Relaxed structures: Sc2NbPt9

In Sc2NbPt9, one Pt atom in 18 (site 2 of 4) was replaced by Ni or Ir. All runs used one cell of 24 atoms, in which the atoms and the lattice relaxed.

Sc2NbPt9 (P4/mmm), relaxed in r2SCAN (our DFT code):
{"group": "P4/mmm", "cell": {"a": 3.977, "c": 11.937}, "sites": [["Nb", "1a", 0, 0, 0], ["Pt", "1c", 0.5, 0.5, 0], ["Pt", "2e", 0, 0.5, 0.5], ["Pt", "2h", 0.5, 0.5, 0.3313], ["Pt", "4i", 0, 0.5, 0.1619], ["Sc", "2g", 0, 0, 0.3373]]}

Sc2NbPt9 (P4/mmm), relaxed in SOGGA11 (VASP):
{"group": "P4/mmm", "cell": {"a": 3.979, "c": 11.944}, "sites": [["Nb", "1a", 0, 0, 0], ["Pt", "1c", 0.5, 0.5, 0], ["Pt", "2e", 0, 0.5, 0.5], ["Pt", "2h", 0.5, 0.5, 0.3309], ["Pt", "4i", 0, 0.5, 0.161], ["Sc", "2g", 0, 0, 0.3367]]}

Sc2NbPt9 (P4/mmm), relaxed in r2SCAN+rVV10 (our DFT code):
{"group": "P4/mmm", "cell": {"a": 3.963, "c": 11.891}, "sites": [["Nb", "1a", 0, 0, 0], ["Pt", "1c", 0.5, 0.5, 0], ["Pt", "2e", 0, 0.5, 0.5], ["Pt", "2h", 0.5, 0.5, 0.3314], ["Pt", "4i", 0, 0.5, 0.1622], ["Sc", "2g", 0, 0, 0.3372]]}

Sc2NbPt9 (P4/mmm), relaxed in HSE06 (our DFT code):
{"group": "P4/mmm", "cell": {"a": 3.965, "c": 11.92}, "sites": [["Nb", "1a", 0, 0, 0], ["Pt", "1c", 0.5, 0.5, 0], ["Pt", "2e", 0, 0.5, 0.5], ["Pt", "2h", 0.5, 0.5, 0.3309], ["Pt", "4i", 0, 0.5, 0.161], ["Sc", "2g", 0, 0, 0.3373]]}

Ni substituting for Pt (site 2 of 4) in Sc2NbPt9 (P4/mmm), 1 in 18, relaxed in r2SCAN (our DFT code):
{"group": "Fmmm", "cell": {"a": 7.916, "b": 7.933, "c": 23.801}, "sites": [["Nb", "8c", 0, 0.25, 0.25], ["Ni", "4b", 0, 0, 0.5], ["Pt", "4a", 0, 0, 0], ["Pt", "8d", 0.25, 0, 0.25], ["Pt", "8e", 0.25, 0.25, 0], ["Pt", "8i", 0, 0, 0.1684], ["Pt", "8i", 0, 0, 0.3314], ["Pt", "16j", 0.25, 0.25, 0.1683], ["Pt", "16n", 0.2454, 0, 0.4172], ["Sc", "16m", 0, 0.2482, 0.4196]]}

Ni substituting for Pt (site 2 of 4) in Sc2NbPt9 (P4/mmm), 1 in 18, relaxed in PBEsol (our DFT code):
{"group": "Fmmm", "cell": {"a": 7.874, "b": 7.882, "c": 23.646}, "sites": [["Nb", "8c", 0, 0.25, 0.25], ["Ni", "4b", 0, 0, 0.5], ["Pt", "4a", 0, 0, 0], ["Pt", "8d", 0.25, 0, 0.25], ["Pt", "8e", 0.25, 0.25, 0], ["Pt", "8i", 0, 0, 0.1683], ["Pt", "8i", 0, 0, 0.3316], ["Pt", "16j", 0.25, 0.25, 0.1681], ["Pt", "16n", 0.2463, 0, 0.4172], ["Sc", "16m", 0, 0.2477, 0.4196]]}

Ni substituting for Pt (site 2 of 4) in Sc2NbPt9 (P4/mmm), 1 in 18, relaxed in SOGGA11 (VASP):
{"group": "Fmmm", "cell": {"a": 7.935, "b": 7.939, "c": 23.853}, "sites": [["Nb", "8c", 0, 0.25, 0.25], ["Ni", "4b", 0, 0, 0.5], ["Pt", "4a", 0, 0, 0], ["Pt", "8d", 0.25, 0, 0.25], ["Pt", "8e", 0.25, 0.25, 0], ["Pt", "8i", 0, 0, 0.1692], ["Pt", "8i", 0, 0, 0.331], ["Pt", "16j", 0.25, 0.25, 0.169], ["Pt", "16n", 0.2471, 0, 0.4165], ["Sc", "16m", 0, 0.2493, 0.4188]]}

Ni substituting for Pt (site 2 of 4) in Sc2NbPt9 (P4/mmm), 1 in 18, relaxed in r2SCAN+rVV10 (our DFT code):
{"group": "Fmmm", "cell": {"a": 7.888, "b": 7.905, "c": 23.711}, "sites": [["Nb", "8c", 0, 0.25, 0.25], ["Ni", "4b", 0, 0, 0.5], ["Pt", "4a", 0, 0, 0], ["Pt", "8d", 0.25, 0, 0.25], ["Pt", "8e", 0.25, 0.25, 0], ["Pt", "8i", 0, 0, 0.1682], ["Pt", "8i", 0, 0, 0.3315], ["Pt", "16j", 0.25, 0.25, 0.1682], ["Pt", "16n", 0.2455, 0, 0.4172], ["Sc", "16m", 0, 0.2481, 0.4196]]}

Ni substituting for Pt (site 2 of 4) in Sc2NbPt9 (P4/mmm), 1 in 18, relaxed in HSE06 (our DFT code):
{"group": "Fmmm", "cell": {"a": 7.905, "b": 7.909, "c": 23.739}, "sites": [["Nb", "8d", 0.25, 0, 0.25], ["Ni", "4b", 0, 0, 0.5], ["Pt", "4a", 0, 0, 0], ["Pt", "8c", 0, 0.25, 0.25], ["Pt", "8e", 0.25, 0.25, 0], ["Pt", "8i", 0, 0, 0.1689], ["Pt", "8i", 0, 0, 0.331], ["Pt", "16j", 0.25, 0.25, 0.1687], ["Pt", "16m", 0, 0.2461, 0.4169], ["Sc", "16n", 0.2477, 0, 0.4197]]}

Ir substituting for Pt (site 2 of 4) in Sc2NbPt9 (P4/mmm), 1 in 18, relaxed in r2SCAN (our DFT code):
{"group": "Fmmm", "cell": {"a": 7.939, "b": 7.965, "c": 23.802}, "sites": [["Ir", "4b", 0, 0, 0.5], ["Nb", "8d", 0.25, 0, 0.25], ["Pt", "4a", 0, 0, 0], ["Pt", "8c", 0, 0.25, 0.25], ["Pt", "8e", 0.25, 0.25, 0], ["Pt", "8i", 0, 0, 0.1684], ["Pt", "8i", 0, 0, 0.3309], ["Pt", "16j", 0.25, 0.25, 0.1688], ["Pt", "16m", 0, 0.2486, 0.4161], ["Sc", "16n", 0.2477, 0, 0.4195]]}

Ir substituting for Pt (site 2 of 4) in Sc2NbPt9 (P4/mmm), 1 in 18, relaxed in PBEsol (our DFT code):
{"group": "Fmmm", "cell": {"a": 7.89, "b": 7.918, "c": 23.653}, "sites": [["Ir", "4b", 0, 0, 0.5], ["Nb", "8d", 0.25, 0, 0.25], ["Pt", "4a", 0, 0, 0], ["Pt", "8c", 0, 0.25, 0.25], ["Pt", "8e", 0.25, 0.25, 0], ["Pt", "8i", 0, 0, 0.1683], ["Pt", "8i", 0, 0, 0.3312], ["Pt", "16j", 0.25, 0.25, 0.1686], ["Pt", "16m", 0, 0.2489, 0.4162], ["Sc", "16n", 0.2477, 0, 0.4194]]}

Ir substituting for Pt (site 2 of 4) in Sc2NbPt9 (P4/mmm), 1 in 18, relaxed in SOGGA11 (VASP):
{"group": "Fmmm", "cell": {"a": 7.945, "b": 7.971, "c": 23.823}, "sites": [["Ir", "4b", 0, 0, 0.5], ["Nb", "8d", 0.25, 0, 0.25], ["Pt", "4a", 0, 0, 0], ["Pt", "8c", 0, 0.25, 0.25], ["Pt", "8e", 0.25, 0.25, 0], ["Pt", "8i", 0, 0, 0.1689], ["Pt", "8i", 0, 0, 0.3305], ["Pt", "16j", 0.25, 0.25, 0.1693], ["Pt", "16m", 0, 0.2491, 0.4158], ["Sc", "16n", 0.2479, 0, 0.4191]]}

Ir substituting for Pt (site 2 of 4) in Sc2NbPt9 (P4/mmm), 1 in 18, relaxed in r2SCAN+rVV10 (our DFT code):
{"group": "Fmmm", "cell": {"a": 7.91, "b": 7.937, "c": 23.713}, "sites": [["Ir", "4b", 0, 0, 0.5], ["Nb", "8d", 0.25, 0, 0.25], ["Pt", "4a", 0, 0, 0], ["Pt", "8c", 0, 0.25, 0.25], ["Pt", "8e", 0.25, 0.25, 0], ["Pt", "8i", 0, 0, 0.1683], ["Pt", "8i", 0, 0, 0.3311], ["Pt", "16j", 0.25, 0.25, 0.1687], ["Pt", "16m", 0, 0.2487, 0.4161], ["Sc", "16n", 0.2478, 0, 0.4194]]}

Ir substituting for Pt (site 2 of 4) in Sc2NbPt9 (P4/mmm), 1 in 18, relaxed in HSE06 (our DFT code):
{"group": "Fmmm", "cell": {"a": 7.923, "b": 7.933, "c": 23.757}, "sites": [["Ir", "4b", 0, 0, 0.5], ["Nb", "8d", 0.25, 0, 0.25], ["Pt", "4a", 0, 0, 0], ["Pt", "8c", 0, 0.25, 0.25], ["Pt", "8e", 0.25, 0.25, 0], ["Pt", "8i", 0, 0, 0.1687], ["Pt", "8i", 0, 0, 0.3306], ["Pt", "16j", 0.25, 0.25, 0.1692], ["Pt", "16m", 0, 0.2485, 0.4159], ["Sc", "16n", 0.2477, 0, 0.4195]]}
